ZnCdW2O8 (P2)

ZnCdW2O8 was derived from CdWO4 (P2/c) by making a 1 + 1 superlattice of Cd and Zn (001) planes.

Method
PBEsol: plane-wave DFT (our DFT code), gave the structure
HSE06@PBE: hybrid DFT (GPAW), at the PBEsol geometry
PET-OMAD-S: machine-learned potential, relaxed for itself

Computing times, on virtual CPUs of a shared Intel Xeon (Granite Rapids) server
Method | k-points | One run
PBEsol (our DFT code) | 5×5×5 | 1.7 min on 1 CPU
r2SCAN+D3(BJ)-ATM (our DFT code) | 5×5×5 | 1.7 min on 1 CPU
HSE06@PBE (GPAW) | 3×3×3 | not given
PET-OMAD-S | n/a | under 1 s on 1 CPU
One run is the wall time to compute the 12-atom cell from scratch, at fixed geometry with those k-points, plus any analysis of its bands, orbitals and charges, which differs between methods.

The HSE06@PBE k-mesh misses a band edge, which was reached by a step of 0.17 eV along the PBEsol bands. Spin-orbit coupling is left out of the properties listed below, though the crystal holds W.

Properties
Property | Method and value
Band gap (eV) | PBEsol gives 2.92, HSE06@PBE gives 4.74
Formation energy (eV/atom) | PBEsol gives −1.938
Volume per atom (Å³) | PBEsol gives 11.71, PET-OMAD-S gives 11.75
Bulk modulus (GPa) | PET-OMAD-S gives 132
Harmonic-mean electron mass (m_e) | PBEsol gives 1.714

In PBEsol the gap is indirect; the valence edge is mainly O p; the conduction edge is mainly W d.

Stability
At 0 K, PET-OMAD-S finds no imaginary vibration in a supercell of 48 atoms.

Structure
The crystal is monoclinic, P2 (No. 3), with a = 4.828 Å, b = 5.841 Å, c = 4.981 Å, β = 91.0°. Its sites are O 2e (0.199, 0.094, 0.690), 2e (0.219, 0.892, 0.192), 2e (0.250, 0.375, 0.130), 2e (0.251, 0.634, 0.660); Zn 1c (1/2, 0.694, 0); Cd 1d (1/2, 0.320, 1/2); W 1a (0, 0.176, 0), 1b (0, 0.819, 1/2). Zn has 6 O at 2.04 to 2.32 Å; Cd has 6 O at 2.19 to 2.34 Å; W has 6 O at 1.79 to 2.18 Å.